Relaxed structures: SbVS4

In SbVS4, every S atom was replaced by Se or Te. Each began in the structure of SbVS4, and the atoms and the lattice relaxed within its symmetry.

SbVS4 (P-6m2), spin-polarized, relaxed in PBE+D3(BJ) (GPAW):
{"group": "P-6m2", "cell": {"a": 3.346, "c": 11.908}, "sites": [["S", "2g", 0, 0, 0.1469], ["S", "2i", "2/3", "1/3", 0.3796], ["Sb", "1e", "2/3", "1/3", 0], ["V", "1b", 0, 0, 0.5]]}

SbVTe4 (P-6m2), spin-polarized, unstable to distortion according to a learned potential, relaxed in PBE+D3(BJ) (GPAW):
{"group": "P-6m2", "cell": {"a": 3.617, "c": 14.06}, "sites": [["Sb", "1e", "2/3", "1/3", 0], ["Te", "2g", 0, 0, 0.1557], ["Te", "2i", "2/3", "1/3", 0.3779], ["V", "1b", 0, 0, 0.5]]}

SbVSe4 (P-6m2), held on the lattice of SbVS4, spin-polarized, relaxed in PBE+D3(BJ) (GPAW):
{"group": "P-6m2", "cell": {"a": 3.346, "c": 11.905}, "sites": [["Sb", "1e", "2/3", "1/3", 0], ["Se", "2g", 0, 0, 0.1623], ["Se", "2i", "2/3", "1/3", 0.3711], ["V", "1b", 0, 0, 0.5]]}
